MnMoP2 (P63/mmc)

MnMoP2 was modelled from MnWN2 (P63/mmc) by replacing N by P, then replacing W by Mo.

PBEsol: plane-wave DFT (our DFT code), gave the structure
HSE06: hybrid DFT (our DFT code), relaxed for itself
PET-OMat-S: machine-learned potential, relaxed for itself
r2SCAN: meta-GGA DFT (our DFT code), relaxed for itself

Computing times, on virtual CPUs of a shared AMD EPYC server
Method | k-points | One run
PBEsol (our DFT code) | 13×13×3 | 42 s on 1 CPU
r2SCAN (our DFT code) | 13×13×3 | 43 s on 1 CPU
r2SCAN-L (VASP) | 13×13×3 | not given
HSE06 (our DFT code) | 11×11×3 | 41 s on 12 CPUs
PET-OMat-S | n/a | under 1 s on 1 CPU
PBEsol+DMFT (w2dynamics) | 18×18×4 | not given
One run is the wall time to compute the 8-atom cell from scratch, at fixed geometry with those k-points, plus any analysis of its bands, orbitals and charges, which differs between methods. DMFT's k-points and times are for primitive cells, which can have fewer atoms, and one run covers its bands and all the iterations of its loop.

The formation energy's elemental references include antiferromagnetic fcc Mn and orthorhombic P. HSE06 tends to make a metal's bands too wide and its moments too large, so a GGA is often nearer to measurement. The density of states is a broadened average over interpolated bands, and can be 20% or more from the value at the Fermi level itself. The spins were started parallel, and another order may lie lower.

{"space_group": "P63/mmc (No. 194)", "abc_angstrom": [3.204, 3.204, 11.771], "angles": [90, 90, 120], "sites": [["P", "4f", 0.3333, 0.6667, 0.115], ["Mn", "2a", 0, 0, 0], ["Mo", "2b", 0, 0, 0.25]]}

Property | Method and value
Formation energy (eV/atom) | PBEsol gives −0.694, PET-OMat-S gives −0.601
Spin moment per atom (μB) | PBEsol gives 0.36, HSE06 gives 1.24, r2SCAN gives 0.61
Volume per atom (Å³) | PBEsol gives 13.08, PET-OMat-S gives 13.54
Bulk modulus (GPa) | PBEsol gives 205, PET-OMat-S gives 168
Density of states at E_F (states/eV per atom) | PBEsol gives 0.49, HSE06 gives 0.13, r2SCAN gives 0.45
Shear modulus (GPa) | PBEsol gives 132, PET-OMat-S gives 108
Debye temperature from elasticity (K) | PBEsol gives 618, PET-OMat-S gives 563

It has no band gap in PBEsol, and the states at the Fermi level are mainly Mn d and Mo d. It has none in HSE06 either. Dynamical mean-field theory (PBEsol+DMFT in w2dynamics; U = 6 eV and J = 0.76 eV on Mn d; U = 3.2 eV and J = 0.53 eV on Mo d; a static U of 2 eV on P p) describes the paramagnet at 600 K. Such results depend on U and J, and some true Mott insulators stay metals. The paramagnet is a metal whose quasiparticles are damped, so its mass enhancement is rough. It has a mass enhancement of 2.9 and unscreened d moments of up to 1.3 μB.

At 0 K, PBEsol finds no imaginary vibration at the zone centre.